Hexagonal Mo2RuN3 from first principles

Mo2RuN3 was built from Mo2CrN3 (P-6m2; itself made from MoN by substitution) by replacing Cr by Ru.

PBEsol: plane-wave DFT (GPAW), gave the structure
PET-OMat-S: machine-learned potential, relaxed for itself
r2SCAN: meta-GGA DFT (VASP), relaxed for itself

Computing times, on virtual CPUs of a shared server
Method | k-points | One run
PBEsol (GPAW) | 15×15×4 | 2.3 min on 2 CPUs
r2SCAN (VASP) | 15×15×4 | not given
PET-OMat-S | n/a | under 1 s on 1 CPU
One run is the wall time to compute the 6-atom cell from scratch, at fixed geometry with those k-points, plus any analysis of its bands, orbitals and charges, which differs between methods.

A machine-learned potential finds that this structure, once disturbed, distorts and gains at least 209 meV per atom. The density of states is a broadened average over interpolated bands, and can be 20% or more from the value at the Fermi level itself.

The crystal is hexagonal (P-6m2). Its primitive cell in POSCAR format:
Mo2RuN3
1.0
2.8328 0 0
-1.4164 2.4532 0
0 0 8.5508
N Ru Mo
3 1 2
Direct
0.6667 0.3333 0.1878
0.6667 0.3333 0.5
0.6667 0.3333 0.8122
0 0 0
0 0 0.3352
0 0 0.6648

Formation energy (eV/atom): PBEsol gives −0.172, PET-OMat-S gives −0.057, r2SCAN gives −0.111
Volume per atom (Å³): PBEsol gives 9.90, PET-OMat-S gives 10.32, r2SCAN gives 10.14
Density of states at E_F (states/eV per atom): PBEsol gives 0.53, r2SCAN gives 0.53
Highest phonon at Γ (cm⁻¹): PET-OMat-S gives 604

It has no band gap in PBEsol, and the states at the Fermi level are mainly Ru d and Mo d.

At 0 K, local-orbital PBEsol in the program CP2K finds it unstable, with imaginary vibration at the zone centre (down to 184i cm⁻¹).